IrPtGe (P-62m)

IrPtGe was derived from IrPdGe (P-62m; itself made from PdNiSi by substitution) by replacing Pd by Pt.

How was it computed?
Our DFT code relaxed the cell in r2SCAN, with our DFT code's soft PAW datasets, plane waves to 500 eV, Gaussian smearing of 0.1 eV. A copy was also relaxed with the hybrid HSE06 (our DFT code), PBEsol (our DFT code) and the machine-learned potential SevenNet-l3i5.

Computing times, on virtual CPUs of a shared AMD EPYC server
Method | k-points | One run
r2SCAN (our DFT code) | 6×6×9 | 74 s on 1 CPU
r2SCAN (VASP) | 6×6×9 | not given
PBEsol (our DFT code) | 6×6×9 | 47 s on 1 CPU
TM (VASP) | 6×6×9 | not given
r2SCAN+SOC (our DFT code) | 6×6×9 | 74 s on 2 CPUs
HSE06 (our DFT code) | 6×6×9 | 88 s on 8 CPUs
SevenNet-l3i5 | n/a | under 1 s on 1 CPU
One run is the wall time to compute the 9-atom cell from scratch, at fixed geometry with those k-points, plus any analysis of its bands, orbitals and charges, which differs between methods.

HSE06 tends to make a metal's bands too wide and its moments too large, so a GGA is often nearer to measurement. The density of states is a broadened average over interpolated bands, and can be 20% or more from the value at the Fermi level itself.

What does the calculation predict?
Method | Formation energy (eV/atom) | Volume per atom (Å³) | Bulk modulus (GPa) | Density of states at E_F (states/eV per atom)
r2SCAN | −0.144 | 15.13 | n/a | 0.74
HSE06 | −0.283 | 14.97 | n/a | 0.58
PBEsol | −0.150 | 14.93 | 238 | 0.81
SevenNet-l3i5 | −0.234 | 15.43 | 214 | n/a

It has no band gap in r2SCAN, and the states at the Fermi level are mainly Ir d and Pt d. It has none in HSE06 either. Local-orbital rev-vdW-DF2 in the program CP2K disagrees on the formation energy, giving −0.016 eV/atom.

What is known of its stability?
At 0 K, PBEsol finds no imaginary vibration at the zone centre, though SevenNet-l3i5 finds it unstable, with imaginary vibration in a supercell of 72 atoms (down to 49i cm⁻¹).

Where are the atoms?
The crystal is hexagonal, P-62m (No. 189), with a = 6.468 Å, c = 3.758 Å. Its sites are Ge 2c (1/3, 2/3, 0), 1b (0, 0, 1/2); Pt 3g (0, 0.6047, 1/2); Ir 3f (0, 0.2653, 0).